TiZr2V (F-43m)

TiZr2V was built from TiNb2V (F-43m) by replacing Nb by Zr.

The geometry is from r2SCAN (our DFT code, 500 eV cutoff) under symmetry constraints. Single-point runs followed with PBEsol+SOC (VASP). Values from PBEsol (our DFT code) follow a separate relaxation.

Computing times, on virtual CPUs of a shared AMD EPYC server
Method | k-points | One run
r2SCAN (our DFT code) | 11×11×11 | 71 s on 1 CPU
PBEsol (our DFT code) | 11×11×11 | 40 s on 1 CPU
PBEsol+SOC (VASP) | 11×11×11 | not given
r2SCAN (our DFT code, second run) | 11×11×11 | 36 s on 1 CPU
OFR2 (VASP) | 11×11×11 | not given
One run is the wall time to compute the 4-atom cell from scratch, at fixed geometry with those k-points, plus any analysis of its bands, orbitals and charges, which differs between methods.

A machine-learned potential finds that this structure, once disturbed, distorts and gains at least 29 meV per atom. r2SCAN tends to overstate a metal's moments. The Fermi velocity is from interpolated bands, which at times puts it 10 to 20% too low. The density of states is a broadened average over interpolated bands, and can be 20% or more from the value at the Fermi level itself. The spins were started parallel, and another order may lie lower.

The crystal is cubic (F-43m). Its primitive cell in JSON:
{"lattice_angstrom": [[0.0, 3.4235, 3.4235], [3.4235, 0.0, 3.4235], [3.4235, 3.4235, 0.0]], "species": ["Ti", "V", "Zr", "Zr"], "fractional": [[0.0, 0.0, 0.0], [0.25, 0.25, 0.25], [0.5, 0.5, 0.5], [0.75, 0.75, 0.75]]}

Formation energy (eV/atom): PBEsol gives 0.209
Spin moment per atom (μB): PBEsol gives 0.39, PBEsol+SOC gives 0.40
Volume per atom (Å³): PBEsol gives 18.40
Density of states at E_F (states/eV per atom): PBEsol gives 1.71, PBEsol+SOC gives 1.73
Highest phonon at Γ (cm⁻¹): PBEsol gives 207
Mean Fermi velocity (10⁵ m/s): PBEsol gives 3.0

The machine-learned potential MACE-MPA-0 disagrees on the highest TO phonon at Γ, giving 141 cm⁻¹. The hybrid HSE12s in our DFT code has no result, as its electronic state failed the program's own checks. The hybrid HSE06 in our DFT code has no result, as its electronic state failed the program's own checks.

At 0 K, PBEsol finds it unstable against strain. In r2SCAN it is unstable against its elements.